Relaxed structures: Pt2Pd2GeSi3

The amount of Ga in Pt2Pd2GeSi3 was varied, by putting it in place of one Si atom (site 2 of 3) in cells of 32 and 16 atoms. In each cell the atoms and the lattice relaxed.

Pt2Pd2GeSi3 (Pm), relaxed in r2SCAN (VASP):
{"group": "Pm", "cell": {"a": 5.626, "b": 3.583, "c": 6.066, "beta": 90.31}, "sites": [["Ge", "1b", 0.3215, 0.5, 0.9185], ["Pd", "1a", 0.996, 0, 0.8055], ["Pd", "1b", 0.5011, 0.5, 0.3075], ["Pt", "1a", 0.5067, 0, 0.6823], ["Pt", "1b", 0.9961, 0.5, 0.2033], ["Si", "1a", 0.1782, 0, 0.4225], ["Si", "1a", 0.6859, 0, 0.0805], ["Si", "1b", 0.8144, 0.5, 0.5799]]}

Pt2Pd2GeSi3 (Pm), relaxed in PBEsol (VASP):
{"group": "Pm", "cell": {"a": 5.592, "b": 3.577, "c": 6.015, "beta": 90.29}, "sites": [["Ge", "1b", 0.322, 0.5, 0.9168], ["Pd", "1a", 0.9986, 0, 0.8073], ["Pd", "1b", 0.4978, 0.5, 0.3097], ["Pt", "1a", 0.5096, 0, 0.681], ["Pt", "1b", 0.993, 0.5, 0.2003], ["Si", "1a", 0.1783, 0, 0.4204], ["Si", "1a", 0.6847, 0, 0.0827], ["Si", "1b", 0.8161, 0.5, 0.5817]]}

Ga substituting for Si (site 2 of 3) in Pt2Pd2GeSi3 (Pm), 8.33% Ga, relaxed in r2SCAN (VASP):
32
Lattice="-5.6319 0 -6.0843 5.6461 0 -6.0982 5.639 -7.1368 -0.0069" pbc="T T T"
Pd 2.823 -5.362 -10.315
Pd 2.857 -1.813 -10.312
Si 1.022 -3.557 -9.604
Ga 1.039 0 -9.624
Si 4.601 -5.368 -8.677
Si -1.038 -1.769 -8.67
Si 4.605 -1.791 -8.654
Pt 2.865 -3.575 -8.025
Pt -2.783 0 -8.016
Pt 2.945 0 -7.971
Pd 5.622 -3.59 -7.3
Pd -0.017 -3.546 -7.293
Pd -0.054 0 -7.235
Ge 7.449 -5.369 -6.604
Ge 1.815 -5.349 -6.564
Ge 1.81 -1.768 -6.597
Si -1.779 -3.568 -5.62
Si 3.86 -3.568 -5.627
Si -1.78 0 -5.572
Si 3.914 0 -5.6
Pt -0.065 -5.28 -4.896
Pt 5.574 -1.856 -4.902
Pt 5.635 -5.348 -4.847
Pt -0.004 -1.789 -4.84
Pd 2.85 -5.323 -4.221
Pd 2.816 -1.775 -4.223
Si 1.015 -3.58 -3.513
Si 1.018 0 -3.522
Si 4.598 -5.346 -2.563
Pt 2.858 -3.561 -1.934
Pd 0.017 0 -1.189
Ge 1.808 -1.788 -0.473

Ga substituting for Si (site 2 of 3) in Pt2Pd2GeSi3 (Pm), 8.33% Ga, relaxed in PBEsol (VASP):
32
Lattice="-5.6036 0 -6.04 5.6179 0 -6.0539 5.6108 -7.1127 -0.007" pbc="T T T"
Pd 2.791 -5.342 -10.229
Pd 2.829 -1.809 -10.224
Ga 1.03 0 -9.562
Si 1.02 -3.543 -9.543
Si 4.585 -5.351 -8.605
Si -1.026 -1.761 -8.598
Si 4.594 -1.787 -8.582
Pt 2.868 -3.564 -7.973
Pt -2.756 0 -7.963
Pt 2.943 0 -7.929
Pd 5.609 -3.579 -7.236
Pd -0.002 -3.533 -7.229
Pd -0.042 0 -7.17
Ge 7.414 -5.354 -6.566
Ge 1.803 -1.759 -6.559
Ge 1.807 -5.33 -6.523
Si -1.777 -3.554 -5.57
Si 3.834 -3.558 -5.577
Si 3.885 0 -5.55
Si -1.776 0 -5.518
Pt -0.08 -5.266 -4.875
Pt 5.53 -1.847 -4.882
Pt 5.59 -5.327 -4.83
Pt -0.02 -1.786 -4.823
Pd 2.822 -5.303 -4.177
Pd 2.784 -1.771 -4.182
Si 1.012 -3.57 -3.496
Si 1.012 0 -3.506
Si 4.587 -5.326 -2.536
Pt 2.861 -3.548 -1.926
Pd 0.027 0 -1.169
Ge 1.8 -1.782 -0.476

Ga substituting for Si (site 2 of 3) in Pt2Pd2GeSi3 (Pm), 16.7% Ga, relaxed in r2SCAN (VASP):
16
Lattice="-5.648 3.554 -0.0018 5.648 3.554 0.0018 -0.0024 3.554 -6.118" pbc="T T T"
Si -1.833 7.108 -5.63
Si 3.935 7.108 -5.624
Pt -0.065 5.414 -4.908
Pt -0.065 8.802 -4.908
Pd -2.817 5.287 -4.238
Pd 2.831 5.376 -4.237
Ga 1.031 3.554 -3.545
Si 1.022 7.108 -3.523
Si -1.045 5.331 -2.592
Si 4.603 5.331 -2.59
Pt -2.807 3.554 -1.922
Pt 2.943 3.554 -1.886
Pd -0.07 3.554 -1.186
Pd 0.017 7.108 -1.191
Ge 1.798 1.809 -0.48
Ge 1.798 5.299 -0.48

Ga substituting for Si (site 2 of 3) in Pt2Pd2GeSi3 (Pm), 16.7% Ga, relaxed in PBEsol (VASP):
16
Lattice="-5.6222 3.5401 -0.0008 5.6222 3.5401 0.0008 -0.0012 3.5401 -6.0737" pbc="T T T"
Si -1.833 7.08 -5.578
Si 3.91 7.08 -5.578
Pt -0.077 5.389 -4.887
Pt -0.077 8.771 -4.887
Pd -2.816 5.263 -4.196
Pd 2.806 5.357 -4.195
Ga 1.023 3.54 -3.528
Si 1.018 7.08 -3.503
Si -1.03 5.308 -2.565
Si 4.592 5.313 -2.564
Pt -2.78 3.54 -1.911
Pt 2.941 3.54 -1.89
Pd -0.057 3.54 -1.165
Pd 0.028 7.08 -1.172
Ge 1.793 1.806 -0.484
Ge 1.793 5.275 -0.484
